Relaxed structures: BaAlBO3F2

One point defect at a time was put into BaAlBO3F2: Al vacancy; Ba vacancy. The perfect cell has 48 atoms. Its lattice was held, and the atoms relaxed.

A neutral Al vacancy in BaAlBO3F2 (P-62c), 48-atom cell, spin-polarized, relaxed in r2SCAN (VASP):
{"group": "P-6", "cell": {"a": 8.467, "c": 9.346}, "sites": [["Al", "1a", 0, 0, 0], ["Al", "1c", "1/3", "2/3", 0], ["Al", "3k", 0.0095, 0.3345, 0.5], ["B", "1b", 0, 0, 0.5], ["B", "1d", "1/3", "2/3", 0.5], ["B", "1f", "2/3", "1/3", 0.5], ["B", "3j", 0.0062, 0.326, 0], ["Ba", "6l", 0.3526, 0.3305, 0.2546], ["F", "2g", 0, 0, 0.1937], ["F", "2h", "1/3", "2/3", 0.1921], ["F", "2i", "2/3", "1/3", 0.2222], ["F", "6l", 0.0113, 0.3357, 0.303], ["O", "3j", 0.1924, 0.4206, 0], ["O", "3j", 0.2441, 0.0999, 0], ["O", "3j", 0.5051, 0.0587, 0], ["O", "3k", 0.1873, 0.096, 0.5], ["O", "3k", 0.2279, 0.7481, 0.5], ["O", "3k", 0.5654, 0.1458, 0.5]]}

A neutral Al vacancy in BaAlBO3F2 (P-62c), 48-atom cell, spin-polarized, relaxed in PBEsol (Quantum ESPRESSO):
{"group": "P-6", "cell": {"a": 8.45, "c": 9.336}, "sites": [["Al", "1c", "1/3", "2/3", 0], ["Al", "1e", "2/3", "1/3", 0], ["Al", "3k", 0.0011, 0.658, 0.5], ["B", "1b", 0, 0, 0.5], ["B", "1d", "1/3", "2/3", 0.5], ["B", "1f", "2/3", "1/3", 0.5], ["B", "3j", 0.3446, 0.3369, 0], ["Ba", "6l", 0.3134, 0.0022, 0.2538], ["F", "2g", 0, 0, 0.2224], ["F", "2h", "1/3", "2/3", 0.1921], ["F", "2i", "2/3", "1/3", 0.1944], ["F", "6l", 0.0023, 0.6581, 0.3024], ["O", "3j", 0.0839, 0.5588, 0], ["O", "3j", 0.1177, 0.8379, 0], ["O", "3j", 0.4202, 0.2293, 0], ["O", "3k", 0.0898, 0.9013, 0.5], ["O", "3k", 0.1459, 0.558, 0.5], ["O", "3k", 0.4785, 0.2341, 0.5]]}

A neutral Ba vacancy in BaAlBO3F2 (P-62c), 48-atom cell, spin-polarized, relaxed in r2SCAN (VASP):
{"group": "P312", "cell": {"a": 8.467, "c": 9.346}, "sites": [["Al", "6l", 0.001, 0.3365, 0.2543], ["B", "6l", 0.3331, 0.0019, 0.7515], ["Ba", "1a", 0, 0, 0], ["Ba", "1b", 0, 0, 0.5], ["Ba", "1c", "1/3", "2/3", 0], ["Ba", "1e", "2/3", "1/3", 0], ["Ba", "1f", "2/3", "1/3", 0.5], ["F", "6l", 0.328, 0.0079, 0.4439], ["F", "6l", 0.3406, 0.0063, 0.0556], ["O", "6l", 0.1839, 0.4252, 0.764], ["O", "6l", 0.235, 0.0904, 0.7524], ["O", "6l", 0.5192, 0.0978, 0.7458]]}

A neutral Ba vacancy in BaAlBO3F2 (P-62c), 48-atom cell, spin-polarized, relaxed in PBEsol (Quantum ESPRESSO):
{"group": "P312", "cell": {"a": 8.45, "c": 9.336}, "sites": [["Al", "6l", 0.3323, 0.0021, 0.746], ["B", "6l", 0.0008, 0.3354, 0.248], ["Ba", "1a", 0, 0, 0], ["Ba", "1c", "1/3", "2/3", 0], ["Ba", "1d", "1/3", "2/3", 0.5], ["Ba", "1e", "2/3", "1/3", 0], ["Ba", "1f", "2/3", "1/3", 0.5], ["F", "6l", 0.0053, 0.3473, 0.5557], ["F", "6l", 0.3404, 0.0075, 0.9452], ["O", "6l", 0.0899, 0.2383, 0.2352], ["O", "6l", 0.1017, 0.5229, 0.2475], ["O", "6l", 0.434, 0.1863, 0.2541]]}
